Relaxed structures: Ge2BiSbTe5

Films of Ge2BiSbTe5 with (010) faces were cut to different thicknesses. Each has the bulk's composition, and bare surfaces. Indices refer to the conventional cell of the ordered crystal (Cm). The in-plane lattice was held at the bulk's, and all atoms relaxed.

Ge2BiSbTe5 (Cm), relaxed in r2SCAN (VASP):
{"group": "Cm", "cell": {"a": 13.678, "b": 6.129, "c": 9.642, "beta": 133.14}, "sites": [["Bi", "2a", 0.304, 0, 0.1962], ["Ge", "2a", 0.0717, 0, 0.3561], ["Ge", "2a", 0.485, 0, 0.974], ["Sb", "2a", 0.1755, 0.5, 0.7765], ["Te", "2a", 0.0074, 0, 0.0179], ["Te", "2a", 0.1088, 0.5, 0.4139], ["Te", "2a", 0.2197, 0, 0.8123], ["Te", "2a", 0.3161, 0.5, 0.2245], ["Te", "2a", 0.4118, 0, 0.6285]]}

The (010) surface of Ge2BiSbTe5 (Cm), 6.1 Å film, relaxed in r2SCAN (VASP):
18
Lattice="9.979 -0.1041 0 -0.1738 9.6428 0 0 0 16.0293" pbc="T T F"
Te 0.761 6.892 6.271
Te 6.641 8.652 6.383
Te 2.865 0.935 6.63
Te 8.821 2.805 6.598
Te 4.824 4.797 6.579
Sb 8.125 5.697 6.606
Ge 4.058 7.491 6.735
Bi 1.873 3.889 6.811
Ge 0.029 9.542 6.773
Bi 6.775 8.659 9.219
Ge 9.134 2.618 9.294
Ge 5.106 4.668 9.256
Sb 3.222 0.928 9.423
Te 7.768 5.705 9.399
Te 3.745 7.678 9.432
Te 9.9 -0.076 9.45
Te 1.738 3.883 9.646
Te 5.838 2.018 9.759

The (010) surface of Ge2BiSbTe5 (Cm), 9.1 Å film, relaxed in r2SCAN (VASP):
27
Lattice="9.979 -0.1041 0 -0.1738 9.6428 0 0 0 19.0586" pbc="T T F"
Te 2.76 0.851 6.501
Bi 1.952 3.69 6.52
Sb 8.107 5.723 6.533
Te 0.73 6.932 6.481
Te 6.658 8.578 6.467
Te 8.83 2.944 6.738
Te 4.778 4.844 6.683
Ge 4.203 7.506 6.712
Ge 0 9.513 6.717
Te 9.871 0.065 9.529
Sb 3.226 0.956 9.529
Te 5.854 1.972 9.529
Ge 9.256 2.826 9.529
Te 1.836 4.042 9.529
Ge 4.993 4.537 9.529
Te 7.658 5.619 9.529
Te 3.707 7.716 9.529
Bi 6.787 8.583 9.529
Te 8.83 2.944 12.32
Ge 4.203 7.506 12.347
Ge 0 9.513 12.342
Te 4.778 4.844 12.376
Bi 1.952 3.69 12.539
Sb 8.107 5.723 12.525
Te 2.76 0.851 12.558
Te 0.73 6.932 12.577
Te 6.658 8.578 12.591

The (010) surface of Ge2BiSbTe5 (Cm), 12.1 Å film, relaxed in r2SCAN (VASP):
36
Lattice="9.979 -0.1041 0 -0.1738 9.6428 0 0 0 22.0879" pbc="T T F"
Te 0.742 6.904 6.165
Te 6.648 8.627 6.237
Te 2.838 0.923 6.439
Te 8.836 2.808 6.439
Te 4.817 4.818 6.441
Sb 8.124 5.693 6.473
Bi 1.876 3.854 6.623
Ge 4.095 7.495 6.63
Ge 0.015 9.558 6.657
Ge 5.081 4.644 9.144
Bi 6.809 8.641 9.108
Ge 9.128 2.642 9.181
Sb 3.242 0.918 9.268
Te 7.735 5.682 9.298
Te 9.912 -0.041 9.36
Te 3.758 7.687 9.358
Te 1.717 3.916 9.48
Te 5.852 2.012 9.572
Te 0.775 6.885 12.516
Te 6.62 8.686 12.608
Te 8.834 2.814 12.73
Te 4.836 4.832 12.728
Te 2.832 0.912 12.79
Sb 8.145 5.687 12.82
Ge 4.051 7.516 12.907
Ge 0.004 9.518 12.944
Bi 1.907 3.872 12.98
Ge 5.092 4.685 15.431
Ge 9.171 2.621 15.458
Bi 6.778 8.623 15.465
Te 9.894 -0.056 15.647
Sb 3.221 0.924 15.615
Te 7.741 5.692 15.649
Te 3.759 7.681 15.649
Te 5.818 2.03 15.923
Te 1.745 3.858 15.851
